Relaxed structures: ZnTe

Biaxial strain was applied to ZnTe in the (10-10) plane. Positive strain is tensile. The atoms and the rest of the lattice relaxed, so that the only stress is the imposed one.

ZnTe (P63mc), relaxed in N12 (VASP):
{"group": "P6_3mc", "cell": {"a": 4.296, "c": 7.065}, "sites": [["Te", "2b", "1/3", "2/3", 0.3795], ["Zn", "2b", "1/3", "2/3", 0.0055]]}

ZnTe (P63mc), -0.8% biaxial strain in the (10-10) plane, relaxed in HSE06 (VASP):
{"group": "Cmc2_1", "cell": {"a": 4.299, "b": 7.55, "c": 7.071}, "sites": [["Te", "4a", 0, 0.3352, 0.62], ["Zn", "4a", 0, 0.3331, 0.995]]}

ZnTe (P63mc), -0.8% biaxial strain in the (10-10) plane, relaxed in PBEsol (VASP):
{"group": "Cmc2_1", "cell": {"a": 4.247, "b": 7.461, "c": 6.989}, "sites": [["Te", "4a", 0, 0.3351, 0.6202], ["Zn", "4a", 0, 0.3334, 0.9948]]}

ZnTe (P63mc), -0.8% biaxial strain in the (10-10) plane, relaxed in r2SCAN (VASP):
{"group": "Cmc2_1", "cell": {"a": 4.279, "b": 7.513, "c": 7.039}, "sites": [["Te", "4a", 0, 0.3351, 0.6201], ["Zn", "4a", 0, 0.3332, 0.9949]]}

ZnTe (P63mc), -0.8% biaxial strain in the (10-10) plane, relaxed in N12 (VASP):
{"group": "Cmc2_1", "cell": {"a": 4.262, "b": 7.483, "c": 7.009}, "sites": [["Te", "4a", 0, 0.3351, 0.62], ["Zn", "4a", 0, 0.3332, 0.995]]}

ZnTe (P63mc), -1.6% biaxial strain in the (10-10) plane, relaxed in HSE06 (VASP):
{"group": "Cmc2_1", "cell": {"a": 4.264, "b": 7.596, "c": 7.014}, "sites": [["Te", "4a", 0, 0.3373, 0.6195], ["Zn", "4a", 0, 0.3327, 0.9955]]}

ZnTe (P63mc), -1.6% biaxial strain in the (10-10) plane, relaxed in PBEsol (VASP):
{"group": "Cmc2_1", "cell": {"a": 4.212, "b": 7.508, "c": 6.932}, "sites": [["Te", "4a", 0, 0.3375, 0.6195], ["Zn", "4a", 0, 0.3327, 0.9955]]}

ZnTe (P63mc), -1.6% biaxial strain in the (10-10) plane, relaxed in r2SCAN (VASP):
{"group": "Cmc2_1", "cell": {"a": 4.244, "b": 7.559, "c": 6.982}, "sites": [["Te", "4a", 0, 0.3372, 0.6196], ["Zn", "4a", 0, 0.3328, 0.9954]]}

ZnTe (P63mc), -1.6% biaxial strain in the (10-10) plane, relaxed in N12 (VASP):
{"group": "Cmc2_1", "cell": {"a": 4.228, "b": 7.53, "c": 6.953}, "sites": [["Te", "4a", 0, 0.3371, 0.6195], ["Zn", "4a", 0, 0.3329, 0.9955]]}

ZnTe (P63mc), -2.4% biaxial strain in the (10-10) plane, relaxed in HSE06 (VASP):
{"group": "Cmc2_1", "cell": {"a": 4.229, "b": 7.655, "c": 6.957}, "sites": [["Te", "4a", 0, 0.3397, 0.6188], ["Zn", "4a", 0, 0.332, 0.9962]]}

ZnTe (P63mc), -2.4% biaxial strain in the (10-10) plane, relaxed in PBEsol (VASP):
{"group": "Cmc2_1", "cell": {"a": 4.178, "b": 7.558, "c": 6.876}, "sites": [["Te", "4a", 0, 0.3399, 0.6188], ["Zn", "4a", 0, 0.3321, 0.9962]]}

ZnTe (P63mc), -2.4% biaxial strain in the (10-10) plane, relaxed in N12 (VASP):
{"group": "Cmc2_1", "cell": {"a": 4.193, "b": 7.576, "c": 6.896}, "sites": [["Te", "4a", 0, 0.3391, 0.6188], ["Zn", "4a", 0, 0.3326, 0.9962]]}

ZnTe (P63mc), -2.4% biaxial strain in the (10-10) plane, other dimensions held, relaxed in HSE06 (VASP):
{"group": "Cmc2_1", "cell": {"a": 4.229, "b": 7.506, "c": 6.957}, "sites": [["Te", "4a", 0, 0.3369, 0.6196], ["Zn", "4a", 0, 0.3328, 0.9954]]}

ZnTe (P63mc), -2.4% biaxial strain in the (10-10) plane, other dimensions held, relaxed in PBEsol (VASP):
{"group": "Cmc2_1", "cell": {"a": 4.178, "b": 7.415, "c": 6.876}, "sites": [["Te", "4a", 0, 0.3371, 0.6197], ["Zn", "4a", 0, 0.3328, 0.9953]]}

ZnTe (P63mc), -2.4% biaxial strain in the (10-10) plane, other dimensions held, relaxed in r2SCAN (VASP):
{"group": "Cmc2_1", "cell": {"a": 4.21, "b": 7.471, "c": 6.925}, "sites": [["Te", "4a", 0, 0.3371, 0.6196], ["Zn", "4a", 0, 0.3326, 0.9954]]}

ZnTe (P63mc), -2.4% biaxial strain in the (10-10) plane, other dimensions held, relaxed in N12 (VASP):
{"group": "Cmc2_1", "cell": {"a": 4.193, "b": 7.441, "c": 6.896}, "sites": [["Te", "4a", 0, 0.337, 0.6195], ["Zn", "4a", 0, 0.3327, 0.9955]]}
